Relaxed structures: Cd5ZnS2Se4

Films of Cd5ZnS2Se4 with (10-10) faces were cut to different thicknesses. Each has the bulk's composition, and bare surfaces. Indices refer to the conventional cell of the ordered crystal (P31m). The in-plane lattice was held at the bulk's, and all atoms relaxed.

Cd5ZnS2Se4 (P31m), relaxed in PBEsol (VASP):
{"group": "P31m", "cell": {"a": 7.256, "c": 6.851}, "sites": [["Cd", "2b", "1/3", "2/3", 0.5112], ["Cd", "3c", 0, 0.3374, 0.9947], ["S", "2b", "1/3", "2/3", 0.8805], ["Se", "1a", 0, 0, 0.8528], ["Se", "3c", 0, 0.3179, 0.3797], ["Zn", "1a", 0, 0, 0.4957]]}

The (10-10) surface of Cd5ZnS2Se4 (P31m), 6.3 Å film, relaxed in r2SCAN (VASP):
12
Lattice="7.3139 0 0 0 6.9014 0 0 0 17.2413" pbc="T T F"
S 0.141 0.875 6.401
Se 4.635 4.303 6.447
Cd 6.942 3.234 6.904
Cd 5.269 6.754 6.893
Cd 1.193 0.186 8.621
Se 3.706 1.118 8.621
Zn 3.71 3.639 8.621
Se 1.299 4.375 8.621
Cd 6.942 3.234 10.338
Cd 5.269 6.754 10.348
S 0.141 0.875 10.84
Se 4.635 4.303 10.795

The (10-10) surface of Cd5ZnS2Se4 (P31m), 6.3 Å film, relaxed in PBEsol (VASP):
12
Lattice="7.256 0 0 0 6.8504 0 0 0 17.2413" pbc="T T F"
S 0.147 0.87 6.408
Se 4.594 4.272 6.448
Cd 6.877 3.205 6.934
Cd 5.239 6.7 6.923
Cd 1.168 0.187 8.621
Se 3.667 1.109 8.621
Zn 3.693 3.617 8.621
Se 1.294 4.348 8.621
Cd 6.877 3.205 10.307
Cd 5.239 6.7 10.318
S 0.147 0.87 10.833
Se 4.594 4.272 10.794

The (10-10) surface of Cd5ZnS2Se4 (P31m), 12.6 Å film, relaxed in r2SCAN (VASP):
24
Lattice="7.3139 0 0 0 6.9014 0 0 0 23.5258" pbc="T T F"
S 0.091 0.826 6.365
Se 4.662 4.25 6.383
Cd 6.92 3.16 6.988
Cd 5.264 6.674 6.976
Cd 1.205 0.1 8.501
Zn 3.679 3.555 8.49
Se 3.676 1.072 8.619
Se 1.325 4.325 8.61
Se 4.821 4.344 10.549
S 0.015 0.886 10.66
Cd 4.894 0.108 10.787
Cd 0.016 3.448 10.767
Cd 1.237 0.108 12.739
Cd 3.673 3.448 12.759
S 3.672 0.886 12.866
Se 1.164 4.344 12.976
Se 0.019 1.072 14.907
Se 4.982 4.325 14.916
Cd 4.862 0.1 15.025
Zn 0.022 3.555 15.036
Cd 3.263 3.16 16.538
Cd 1.607 6.674 16.55
Se 1.005 4.25 17.143
S 3.748 0.826 17.161

The (10-10) surface of Cd5ZnS2Se4 (P31m), 12.6 Å film, relaxed in PBEsol (VASP):
24
Lattice="7.256 0 0 0 6.8504 0 0 0 23.5258" pbc="T T F"
S 0.095 0.821 6.398
Se 4.627 4.222 6.403
Cd 6.86 3.133 7.039
Cd 5.231 6.623 7.028
Cd 1.184 0.101 8.529
Zn 3.653 3.527 8.502
Se 3.64 1.061 8.647
Se 1.315 4.297 8.636
Se 4.783 4.312 10.557
S 0.016 0.881 10.671
Cd 4.86 0.105 10.796
Cd 0.016 3.421 10.776
Cd 1.232 0.105 12.73
Cd 3.644 3.421 12.75
S 3.644 0.881 12.855
Se 1.155 4.312 12.969
Se 0.012 1.061 14.879
Se 4.943 4.297 14.89
Cd 4.812 0.101 14.997
Zn 0.025 3.527 15.024
Cd 3.232 3.133 16.486
Cd 1.603 6.623 16.498
S 3.723 0.821 17.127
Se 0.999 4.222 17.123

The (10-10) surface of Cd5ZnS2Se4 (P31m), 18.9 Å film, relaxed in r2SCAN (VASP):
36
Lattice="7.3139 0 0 0 6.9014 0 0 0 29.8103" pbc="T T F"
S 0.092 0.802 6.331
Se 4.656 4.226 6.35
Cd 6.918 3.139 6.937
Cd 5.262 6.652 6.928
Cd 1.198 0.081 8.477
Zn 3.678 3.53 8.463
Se 3.672 1.049 8.571
Se 1.324 4.304 8.556
Se 4.81 4.316 10.531
S 0.018 0.861 10.644
Cd 4.898 0.081 10.73
Cd 0.008 3.423 10.703
Cd 1.231 0.088 12.747
S 3.66 0.874 12.8
Cd 3.671 3.432 12.768
Se 1.168 4.328 12.902
Cd 4.859 0.077 14.905
Se 0.012 1.057 14.905
Zn 0.003 3.513 14.905
Se 4.996 4.318 14.905
Se 1.168 4.328 16.908
S 3.66 0.874 17.01
Cd 3.671 3.432 17.042
Cd 1.231 0.088 17.064
Cd 4.898 0.081 19.081
Cd 0.008 3.423 19.108
S 0.018 0.861 19.166
Se 4.81 4.316 19.279
Se 3.672 1.049 21.239
Cd 1.198 0.081 21.333
Zn 3.678 3.53 21.347
Se 1.324 4.304 21.254
Cd 6.918 3.139 22.874
Cd 5.262 6.652 22.883
S 0.092 0.802 23.479
Se 4.656 4.226 23.46

The (10-10) surface of Cd5ZnS2Se4 (P31m), 18.9 Å film, relaxed in PBEsol (VASP):
36
Lattice="7.256 0 0 0 6.8504 0 0 0 29.8103" pbc="T T F"
S 0.096 0.793 6.401
Se 4.618 4.195 6.399
Cd 6.853 3.108 7.021
Cd 5.228 6.595 7.016
Cd 1.176 0.082 8.542
Zn 3.65 3.504 8.505
Se 3.636 1.037 8.63
Se 1.312 4.276 8.61
Se 4.773 4.285 10.565
S 0.016 0.857 10.688
Cd 0.006 3.397 10.737
Cd 4.862 0.078 10.769
Cd 1.227 0.089 12.767
S 3.634 0.87 12.819
Cd 3.646 3.405 12.784
Se 1.164 4.299 12.914
Cd 4.823 0.081 14.905
Se 0.015 1.051 14.905
Zn 0.002 3.496 14.905
Se 4.951 4.292 14.905
Se 1.164 4.299 16.897
Cd 1.227 0.089 17.044
S 3.634 0.87 16.991
Cd 3.646 3.405 17.026
Cd 4.862 0.078 19.041
S 0.016 0.857 19.123
Cd 0.006 3.397 19.073
Se 4.773 4.285 19.245
Se 3.636 1.037 21.18
Se 1.312 4.276 21.2
Cd 1.176 0.082 21.269
Zn 3.65 3.504 21.306
Cd 6.853 3.108 22.789
Cd 5.228 6.595 22.794
S 0.096 0.793 23.409
Se 4.618 4.195 23.412
